Relaxed structures: Bi2O2Se

In Bi2O2Se, one O atom in 10 was replaced by Si or Ge. All runs used one cell of 25 atoms, in which the atoms and the lattice relaxed.

Si substituting for O in Bi2O2Se (I4/mmm), 1 in 10, relaxed in r2SCAN:
{"group": "I-4", "cell": {"a": 8.987, "c": 12.365}, "sites": [["Bi", "4e", 0, 0, 0.3515], ["Bi", "8g", 0.1017, 0.7039, 0.8445], ["Bi", "8g", 0.1389, 0.7102, 0.132], ["O", "2d", 0, 0.5, 0.75], ["O", "8g", 0.1036, 0.2043, 0.7488], ["O", "8g", 0.1175, 0.1764, 0.2617], ["Se", "2a", 0, 0, 0], ["Se", "8g", 0.0931, 0.6916, 0.4767], ["Si", "2c", 0, 0.5, 0.25]]}

Si substituting for O in Bi2O2Se (I4/mmm), 1 in 10, relaxed in PBEsol:
{"group": "I-4", "cell": {"a": 8.908, "c": 12.145}, "sites": [["Bi", "4e", 0, 0, 0.3535], ["Bi", "8g", 0.1017, 0.7033, 0.8481], ["Bi", "8g", 0.1335, 0.7151, 0.1317], ["O", "2d", 0, 0.5, 0.75], ["O", "8g", 0.1019, 0.204, 0.7475], ["O", "8g", 0.111, 0.1805, 0.2579], ["Se", "2a", 0, 0, 0], ["Se", "8g", 0.0943, 0.6894, 0.4799], ["Si", "2c", 0, 0.5, 0.25]]}

Ge substituting for O in Bi2O2Se (I4/mmm), 1 in 10, relaxed in r2SCAN:
{"group": "I-4", "cell": {"a": 9.0, "c": 12.401}, "sites": [["Bi", "4e", 0, 0, 0.3517], ["Bi", "8g", 0.1032, 0.7036, 0.8437], ["Bi", "8g", 0.1425, 0.7131, 0.1297], ["Ge", "2c", 0, 0.5, 0.25], ["O", "2d", 0, 0.5, 0.75], ["O", "8g", 0.1033, 0.2041, 0.7501], ["O", "8g", 0.1191, 0.1765, 0.263], ["Se", "2a", 0, 0, 0], ["Se", "8g", 0.094, 0.694, 0.4777]]}

Ge substituting for O in Bi2O2Se (I4/mmm), 1 in 10, relaxed in PBEsol:
{"group": "I-4", "cell": {"a": 8.923, "c": 12.204}, "sites": [["Bi", "4e", 0, 0, 0.3532], ["Bi", "8g", 0.104, 0.703, 0.8464], ["Bi", "8g", 0.1369, 0.7178, 0.1286], ["Ge", "2c", 0, 0.5, 0.25], ["O", "2d", 0, 0.5, 0.75], ["O", "8g", 0.1009, 0.2033, 0.7491], ["O", "8g", 0.1127, 0.1817, 0.2592], ["Se", "2a", 0, 0, 0], ["Se", "8g", 0.0955, 0.691, 0.481]]}
